Relaxed structures: Al8P7As

Biaxial strain was applied to Al8P7As in the (0001) plane. Positive strain is tensile. Indices refer to the conventional cell of the ordered crystal (R3m). On the cubic axes of the simpler crystal in which P and As aren't told apart, (0001) is of the type {111}. The atoms and the rest of the lattice relaxed, so that the only stress is the imposed one.

Al8P7As (R3m), -1.5% biaxial strain in the (0001) plane, relaxed in PBE (VASP):
{"group": "R3m", "cell": {"a": 3.854, "c": 77.28}, "sites": [["Al", "3a", 0, 0, 0.0013], ["Al", "3a", 0, 0, 0.1253], ["Al", "3a", 0, 0, 0.2493], ["Al", "3a", 0, 0, 0.3759], ["Al", "3a", 0, 0, 0.5], ["Al", "3a", 0, 0, 0.624], ["Al", "3a", 0, 0, 0.7506], ["Al", "3a", 0, 0, 0.8747], ["As", "3a", 0, 0, 0.6559], ["P", "3a", 0, 0, 0.0321], ["P", "3a", 0, 0, 0.1561], ["P", "3a", 0, 0, 0.2802], ["P", "3a", 0, 0, 0.4068], ["P", "3a", 0, 0, 0.5308], ["P", "3a", 0, 0, 0.7814], ["P", "3a", 0, 0, 0.9055]]}

Al8P7As (R3m), -0.75% biaxial strain in the (0001) plane, relaxed in PBE (VASP):
{"group": "R3m", "cell": {"a": 3.883, "c": 76.975}, "sites": [["Al", "3a", 0, 0, 0.1254], ["Al", "3a", 0, 0, 0.2494], ["Al", "3a", 0, 0, 0.3761], ["Al", "3a", 0, 0, 0.5001], ["Al", "3a", 0, 0, 0.6241], ["Al", "3a", 0, 0, 0.7507], ["Al", "3a", 0, 0, 0.8748], ["Al", "3a", 0, 0, 0.9988], ["As", "3a", 0, 0, 0.344], ["P", "3a", 0, 0, 0.0944], ["P", "3a", 0, 0, 0.2185], ["P", "3a", 0, 0, 0.4691], ["P", "3a", 0, 0, 0.5932], ["P", "3a", 0, 0, 0.7198], ["P", "3a", 0, 0, 0.8438], ["P", "3a", 0, 0, 0.9678]]}

Al8P7As (R3m), +0.75% biaxial strain in the (0001) plane, relaxed in PBE (VASP):
{"group": "R3m", "cell": {"a": 3.942, "c": 76.389}, "sites": [["Al", "3a", 0, 0, 0.1255], ["Al", "3a", 0, 0, 0.2496], ["Al", "3a", 0, 0, 0.3762], ["Al", "3a", 0, 0, 0.5002], ["Al", "3a", 0, 0, 0.6243], ["Al", "3a", 0, 0, 0.7509], ["Al", "3a", 0, 0, 0.8749], ["Al", "3a", 0, 0, 0.9989], ["As", "3a", 0, 0, 0.3438], ["P", "3a", 0, 0, 0.0943], ["P", "3a", 0, 0, 0.2184], ["P", "3a", 0, 0, 0.469], ["P", "3a", 0, 0, 0.593], ["P", "3a", 0, 0, 0.7196], ["P", "3a", 0, 0, 0.8437], ["P", "3a", 0, 0, 0.9677]]}

Al8P7As (R3m), +1.5% biaxial strain in the (0001) plane, relaxed in PBE (VASP):
{"group": "R3m", "cell": {"a": 3.971, "c": 76.109}, "sites": [["Al", "3a", 0, 0, 0.1256], ["Al", "3a", 0, 0, 0.2496], ["Al", "3a", 0, 0, 0.3763], ["Al", "3a", 0, 0, 0.5003], ["Al", "3a", 0, 0, 0.6243], ["Al", "3a", 0, 0, 0.7509], ["Al", "3a", 0, 0, 0.875], ["Al", "3a", 0, 0, 0.999], ["As", "3a", 0, 0, 0.3437], ["P", "3a", 0, 0, 0.0942], ["P", "3a", 0, 0, 0.2183], ["P", "3a", 0, 0, 0.4689], ["P", "3a", 0, 0, 0.593], ["P", "3a", 0, 0, 0.7196], ["P", "3a", 0, 0, 0.8436], ["P", "3a", 0, 0, 0.9676]]}

Al8P7As (R3m), +1.5% biaxial strain in the (0001) plane, other dimensions held, relaxed in PBE (VASP):
{"group": "R3m", "cell": {"a": 3.971, "c": 76.677}, "sites": [["Al", "3a", 0, 0, 0.1256], ["Al", "3a", 0, 0, 0.2496], ["Al", "3a", 0, 0, 0.3762], ["Al", "3a", 0, 0, 0.5002], ["Al", "3a", 0, 0, 0.6243], ["Al", "3a", 0, 0, 0.7509], ["Al", "3a", 0, 0, 0.8749], ["Al", "3a", 0, 0, 0.9989], ["As", "3a", 0, 0, 0.3438], ["P", "3a", 0, 0, 0.0943], ["P", "3a", 0, 0, 0.2183], ["P", "3a", 0, 0, 0.469], ["P", "3a", 0, 0, 0.593], ["P", "3a", 0, 0, 0.7196], ["P", "3a", 0, 0, 0.8437], ["P", "3a", 0, 0, 0.9677]]}
